Relaxed structures: Cs2AuH5

In Cs2AuH5, one Cs atom in 8 was replaced by Rb or Ba. All runs used one cell of 32 atoms, in which the atoms and the lattice relaxed.

Cs2AuH5 (I4mm), relaxed in BLYP+D3 (SIESTA):
{"group": "I4mm", "cell": {"a": 6.27, "c": 9.743}, "sites": [["Au", "2a", 0, 0, 0.2416], ["Cs", "4b", 0, 0.5, 0.4984], ["H", "2a", 0, 0, 0.0296], ["H", "8c", 0.1862, 0.1862, 0.2553]]}

Rb substituting for Cs in Cs2AuH5 (I4mm), 1 in 8, relaxed in r2SCAN (VASP):
{"group": "Fmm2", "cell": {"a": 12.375, "b": 12.574, "c": 18.682}, "sites": [["Au", "8c", 0, 0.246, 0.1212], ["Au", "8d", 0.2429, 0, 0.3676], ["Cs", "4a", 0, 0, 0.5036], ["Cs", "4a", 0, 0, 0.75], ["Cs", "4a", 0, 0, 0.999], ["Cs", "8b", 0.25, 0.25, 0.2512], ["Cs", "8b", 0.25, 0.25, 0.4993], ["H", "8c", 0, 0.2472, 0.0175], ["H", "8d", 0.2432, 0, 0.2643], ["H", "16e", 0.0927, 0.1539, 0.1291], ["H", "16e", 0.0932, 0.162, 0.6288], ["H", "16e", 0.1496, 0.0915, 0.3756], ["H", "16e", 0.1637, 0.0916, 0.8756], ["Rb", "4a", 0, 0, 0.2479]]}

Rb substituting for Cs in Cs2AuH5 (I4mm), 1 in 8, relaxed in PBEsol (VASP):
{"group": "Fmm2", "cell": {"a": 12.214, "b": 12.402, "c": 18.434}, "sites": [["Au", "8c", 0, 0.2464, 0.1202], ["Au", "8d", 0.2435, 0, 0.367], ["Cs", "4a", 0, 0, 0.5035], ["Cs", "4a", 0, 0, 0.75], ["Cs", "4a", 0, 0, 0.9991], ["Cs", "8b", 0.25, 0.25, 0.2512], ["Cs", "8b", 0.25, 0.25, 0.4994], ["H", "8c", 0, 0.2474, 0.0175], ["H", "8d", 0.2435, 0, 0.2645], ["H", "16e", 0.0941, 0.1529, 0.1291], ["H", "16e", 0.0946, 0.1602, 0.6287], ["H", "16e", 0.149, 0.093, 0.3762], ["H", "16e", 0.1617, 0.0931, 0.8755], ["Rb", "4a", 0, 0, 0.2482]]}

Rb substituting for Cs in Cs2AuH5 (I4mm), 1 in 8, relaxed in BLYP+D3 (SIESTA):
{"group": "Fmm2", "cell": {"a": 12.29, "b": 12.629, "c": 19.369}, "sites": [["Au", "8c", 0, 0.2457, 0.1227], ["Au", "8d", 0.2421, 0, 0.369], ["Cs", "4a", 0, 0, 0.5032], ["Cs", "4a", 0, 0, 0.7482], ["Cs", "4a", 0, 0, 0.9985], ["Cs", "8b", 0.25, 0.25, 0.2515], ["Cs", "8b", 0.25, 0.25, 0.4975], ["H", "8c", 0, 0.247, 0.016], ["H", "8d", 0.2425, 0, 0.2629], ["H", "16e", 0.0946, 0.1531, 0.1297], ["H", "16e", 0.095, 0.1616, 0.6294], ["H", "16e", 0.147, 0.0922, 0.3761], ["H", "16e", 0.1627, 0.0924, 0.876], ["Rb", "4a", 0, 0, 0.2447]]}

Ba substituting for Cs in Cs2AuH5 (I4mm), 1 in 8, spin-polarized, relaxed in r2SCAN (VASP):
{"group": "Fmm2", "cell": {"a": 12.122, "b": 12.469, "c": 18.481}, "sites": [["Au", "8c", 0, 0.2325, 0.1253], ["Au", "8d", 0.2272, 0, 0.3643], ["Ba", "4a", 0, 0, 0.2461], ["Cs", "4a", 0, 0, 0.5099], ["Cs", "4a", 0, 0, 0.7519], ["Cs", "4a", 0, 0, 0.9894], ["Cs", "8b", 0.25, 0.25, 0.2532], ["Cs", "8b", 0.25, 0.25, 0.4975], ["H", "8c", 0, 0.2421, 0.0229], ["H", "8d", 0.2249, 0, 0.258], ["H", "16e", 0.094, 0.1733, 0.6345], ["H", "16e", 0.0959, 0.1388, 0.1312], ["H", "16e", 0.1291, 0.0935, 0.369], ["H", "16e", 0.1758, 0.0923, 0.8751]]}

Ba substituting for Cs in Cs2AuH5 (I4mm), 1 in 8, spin-polarized, relaxed in PBEsol (VASP):
{"group": "Fmm2", "cell": {"a": 11.949, "b": 12.272, "c": 18.226}, "sites": [["Au", "8c", 0, 0.2321, 0.1247], ["Au", "8d", 0.227, 0, 0.3636], ["Ba", "4a", 0, 0, 0.2461], ["Cs", "4a", 0, 0, 0.5099], ["Cs", "4a", 0, 0, 0.7522], ["Cs", "4a", 0, 0, 0.9892], ["Cs", "8b", 0.25, 0.25, 0.2532], ["Cs", "8b", 0.25, 0.25, 0.4975], ["H", "8c", 0, 0.2425, 0.0226], ["H", "8d", 0.2267, 0, 0.2586], ["H", "16e", 0.0953, 0.1718, 0.6346], ["H", "16e", 0.0976, 0.1367, 0.1311], ["H", "16e", 0.1271, 0.0949, 0.3688], ["H", "16e", 0.1746, 0.0937, 0.8758]]}
